Crystal record: Nb4SiCN2 (Pmm2)

This crystal was modelled from Mo4SiCN2 (Pmm2; itself made from Mo2CN by substitution) by replacing Mo by Nb.

Method
We optimised the atoms and lattice with plane-wave PBEsol in our DFT code, keeping the symmetry. For comparison we relaxed it with the hybrid HSE06 (our DFT code), the machine-learned potential PET-OMat-S and r2SCAN (our DFT code).

Computing times, on virtual CPUs of a shared AMD EPYC server
Method | k-points | One run
PBEsol (our DFT code) | 13×7×8 | 82 s on 1 CPU
r2SCAN (our DFT code) | 13×7×8 | 2 min on 1 CPU
rMS-RPBEl (VASP) | 13×7×8 | not given
HSE06 (our DFT code) | 11×6×7 | 1.7 min on 6 CPUs
HISS (our DFT code) | 11×6×7 | 1.7 min on 6 CPUs
PET-OMat-S | n/a | under 1 s on 1 CPU
PBEsol+DMFT (w2dynamics) | 12×6×6 | not given
One run is the wall time to compute the 8-atom cell from scratch, at fixed geometry with those k-points, plus any analysis of its bands, orbitals and charges, which differs between methods. DMFT's k-points and times are for primitive cells, which can have fewer atoms, and one run covers its bands and all the iterations of its loop.

The formation energy's elemental references include diamond-cubic C. HSE06 tends to make a metal's bands too wide and its moments too large, so a GGA is often nearer to measurement. The density of states is a broadened average over interpolated bands, and can be 20% or more from the value at the Fermi level itself. A review of the runs doubts the density of states from PBEsol (our DFT code), r2SCAN (our DFT code) and rMS-RPBEl (VASP), as the average over energy may be far from the value at the Fermi level itself, and can even change the other way.

Structure
The crystal is orthorhombic (Pmm2). Its primitive cell in POSCAR format:
Nb4SiCN2
1.0
2.96 0 0
0 6.1178 0
0 0 5.4301
C N Si Nb
1 2 1 4
Direct
0 0 0.0133
0.5 0 0.4936
0.5 0.5 0.4896
0 0.5 0.0022
0.5 0.2194 0.8189
0 0.2431 0.3485
0.5 0.7806 0.8189
0 0.7569 0.3485

Stability
At 0 K, PBEsol finds an imaginary vibration in a supercell of 128 atoms, which may only come from too few k-points.

Properties
Property | PBEsol | HSE06 | PET-OMat-S | r2SCAN
Formation energy (eV/atom) | −0.524 | −0.471 | −0.435 | −0.512
Volume per atom (Å³) | 12.29 | 12.34 | 12.77 | 12.55
Bulk modulus (GPa) | 251 | n/a | 230 | n/a
Density of states at E_F (states/eV per atom) | 0.44 | 0.24 | n/a | 0.41
Shear modulus (GPa) | 106 | n/a | 110 | n/a
Debye temperature from elasticity (K) | 546 | n/a | 557 | n/a
Highest phonon at Γ (cm⁻¹) | 576 | n/a | 558 | n/a

It has no band gap in PBEsol, and the states at the Fermi level are mainly Nb d. It has none in HSE06 or HISS either. Dynamical mean-field theory (PBEsol+DMFT in w2dynamics; U = 3.1 eV and J = 0.48 eV on Nb d; a static U of 6 eV on N p) describes the paramagnet at 600 K. Such results depend on U and J, and some true Mott insulators stay metals. The paramagnet is a Fermi liquid. It has a mass enhancement of 1.1 and no large unscreened d moment.